Relaxed structures: InAgO

In InAgO at 15 GPa, every O atom was replaced by S or Se. Each began in the structure of InAgO, and the atoms and the lattice relaxed at 15 GPa within its symmetry.

InAgS (Pmmm), at 15 GPa, relaxed in PBEsol (VASP) (doubtful):
{"group": "Pmmm", "cell": {"a": 3.329, "b": 3.412, "c": 5.155}, "sites": [["Ag", "1g", 0, 0.5, 0.5], ["In", "1b", 0.5, 0, 0], ["S", "1d", 0.5, 0, 0.5]]}

InAgSe (Pmmm), at 15 GPa, relaxed in PBEsol (VASP):
{"group": "Pmmm", "cell": {"a": 3.464, "b": 3.523, "c": 5.306}, "sites": [["Ag", "1g", 0, 0.5, 0.5], ["In", "1b", 0.5, 0, 0], ["Se", "1d", 0.5, 0, 0.5]]}
